Monoclinic Cu3Bi3Te5Se from first principles

Cu3Bi3Te5Se was derived from InBiTe2 (R3m) by replacing 16.7% of the Te by Se in an ordered pattern, then replacing In by Cu.

How was it computed?
Our DFT code relaxed the cell in r2SCAN, with our DFT code's soft PAW datasets, plane waves to 500 eV, Gaussian smearing of 0.1 eV. A copy was also relaxed with the hybrid HSE06 (our DFT code).

Computing times, on virtual CPUs of a shared AMD EPYC server
Method | k-points | One run
r2SCAN (our DFT code) | 6×6×4 | 2.7 min on 2 CPUs
HSE06 (our DFT code) | 6×6×4 | 2.2 min on 12 CPUs
One run is the wall time to compute the 12-atom cell from scratch, at fixed geometry with those k-points, plus any analysis of its bands, orbitals and charges, which differs between methods.

An atom moved by 1.2 Å as the cell relaxed, so its bonds may not be those that it was built with. The cell's proportions changed by 40% as it relaxed. A machine-learned potential finds that this structure, once disturbed, distorts and gains at least 50 meV per atom. Spin-orbit coupling is left out of the properties listed below, though the crystal holds Bi and Te.

What does the calculation predict?
Property | Method and value
Band gap (eV) | r2SCAN gives 0.34, HSE06 gives 0.77
Formation energy (eV/atom) | r2SCAN gives −0.102, HSE06 gives −0.157
Volume per atom (Å³) | r2SCAN gives 28.80, HSE06 gives 28.63
Harmonic-mean electron mass (m_e) | r2SCAN gives 0.090, HSE06 gives 0.114

In r2SCAN the valence edge is mainly Te p and Cu d. In VASP, PBEsol gives a band gap of 0.00 eV (while in our DFT code it gives 0.09 eV). PBEsol in our DFT code disagrees on the volume per atom, giving 26.46 Å³. The hybrid HISS in our DFT code has no result, as its relaxation didn't settle in 14 steps.

What is known of its stability?
At 0 K, r2SCAN finds almost no stiffness against one strain.

Where are the atoms?
Monoclinic, Cm (No. 8), with a = 7.535 Å, b = 12.553 Å, c = 7.322 Å, β = 93.7°
Cu 4b (0.414, 0.3563, 0.449), 2a (0.409, 0, 0.326)
Se 2a (0.721, 0, 0.303)
Te 4b (0.233, 0.1758, 0.336), 4b (0.023, 0.3252, 0.779), 2a (0.993, 0, 0.721)
Bi 4b (0.352, 0.3353, 0.039), 2a (0.338, 0, 0.957)